Crystal record: SrGa2S4 (I422)

This crystal was derived from BaAl2S4 (I422) by replacing Ba by Sr, then replacing Al by Ga.

We optimised the atoms and lattice with plane-wave HSE06 in our DFT code, keeping the symmetry. We then ran the hybrid DD-RSH-CAM (VASP) on the result. For comparison we relaxed it with r2SCAN (our DFT code) and the machine-learned potential PET-OMat-S.

Computing times, on virtual CPUs of a shared AMD EPYC server
Method | k-points | One run
HSE06 (our DFT code) | 5×5×5 | 64 s on 2 CPUs
r2SCAN (our DFT code) | 5×5×5 | 26 s on 1 CPU
DD-RSH-CAM (VASP) | 3×3×3 | not given
HSE06+BSE (VASP) | 7×7×7 | not given
PET-OMat-S | n/a | under 1 s on 1 CPU
One run is the wall time to compute the 7-atom cell from scratch, at fixed geometry with those k-points, plus any analysis of its bands, orbitals and charges, which differs between methods. One run of DD-RSH-CAM (VASP) leaves out the run for its permittivity. The time of a method with +BSE in its name includes its semilocal bands and screening, but not the run whose gap it borrows.

The DD-RSH-CAM k-mesh misses a band edge, which was reached by a step of 0.54 eV along the r2SCAN bands. The formation energy's elemental references include the S8 molecule. DD-RSH-CAM is a range-separated dielectric-dependent hybrid on PBE, with full exact exchange at short range and a share 1/ε∞ at long range. Its range is here the published mean, and isn't fitted. By the cell's electronic permittivity in r2SCAN, 1/ε∞ is 21.0%.

The crystal is tetragonal (I422). Its primitive cell in POSCAR format:
SrGa2S4
1.0
-3.7396 3.7396 2.9948
3.7396 -3.7396 2.9948
3.7396 3.7396 -2.9948
Ga S Sr
2 4 1
Direct
0.5 0 0.5
0 0.5 0.5
0.9136 0.4136 0.8273
0.4136 0.5864 0.5
0.5864 0.0864 0.1727
0.0864 0.9136 0.5
0 0 0

At 0 K, HSE06 finds no imaginary vibration at the zone centre.

Band gap (eV): HSE06 gives 3.87, r2SCAN gives 3.15, DD-RSH-CAM gives 4.72
Formation energy (eV/atom): HSE06 gives −1.294, r2SCAN gives −1.369, PET-OMat-S gives −1.145
Volume per atom (Å³): HSE06 gives 23.93, r2SCAN gives 23.79, PET-OMat-S gives 24.32
Bulk modulus (GPa): PET-OMat-S gives 35
Harmonic-mean electron mass (m_e): r2SCAN gives 0.432
Harmonic-mean hole mass (m_e): r2SCAN gives 0.87
Shear modulus (GPa): PET-OMat-S gives 21
Debye temperature from elasticity (K): PET-OMat-S gives 278

In HSE06 the gap is indirect. Excitons were added by the Bethe-Salpeter equation (HSE06+BSE, in VASP), on PBEsol bands moved rigidly to the gap of HSE06. The equation's k-mesh and limited bands can put its refractive index 5% off, or 10% near the absorption edge. HSE06's gap is often 1 to 3 eV too narrow in a wide-gap crystal, and about 1 eV in a thin film, which puts the excitons too low by as much, and an index up to 15% too high. In HSE06+BSE, the mean refractive index at 589 nm is 2.47.

A sample of this composition has been made, with a cell that fits Fddd (Yang et al., 2022).